Ti3NbMo5 (Imm2)

This crystal was modelled from Nb4Mo5 (I4/mmm) by replacing 75% of the Nb by Ti in an ordered pattern.

We optimised the atoms and lattice with plane-wave r2SCAN in VASP, keeping the symmetry. For comparison we relaxed it with PBEsol (Quantum ESPRESSO) and the machine-learned potential PET-MAD-S 1.6.

Computing times, on virtual CPUs of a shared Intel Xeon server
Method | k-points | One run
r2SCAN (VASP) | 10×10×10 | not given
PBEsol (Quantum ESPRESSO) | 10×10×10 | 6.6 min on 16 CPUs
PET-MAD-S 1.6 | n/a | under 1 s on 1 CPU
One run is the wall time to compute the 9-atom cell from scratch, at fixed geometry with those k-points, plus any analysis of its bands, orbitals and charges, which differs between methods.

The density of states is a broadened average over interpolated bands, and can be 20% or more from the value at the Fermi level itself.

{"space_group": "Imm2 (No. 44)", "abc_angstrom": [3.172, 9.603, 9.532], "angles": [90, 90, 90], "sites": [["Ti", "4d", 0, 0.3188, 0.001], ["Nb", "2a", 0, 0, 0.673], ["Ti", "2a", 0, 0, 0.323], ["Mo", "2a", 0, 0, 0.0028], ["Mo", "4d", 0, 0.3341, 0.668], ["Mo", "4d", 0, 0.3339, 0.3316]]}

Method | Formation energy (eV/atom) | Volume per atom (Å³) | Bulk modulus (GPa) | Density of states within 0.4 eV of E_F (states/eV per atom)
r2SCAN | −0.073 | 16.13 | n/a | 1.02
PBEsol | −0.086 | 15.66 | n/a | 1.04
PET-MAD-S 1.6 | −0.111 | 16.25 | 150 | n/a

It has no band gap in r2SCAN, and the states at the Fermi level are mainly Ti d and Mo d.

At 0 K, PET-MAD-S 1.6 finds no imaginary vibration in a supercell of 18 atoms. Its r2SCAN energy of mixing from Nb4Mo5 and Ti4Mo5 in the I4/mmm structure is +3 meV/atom.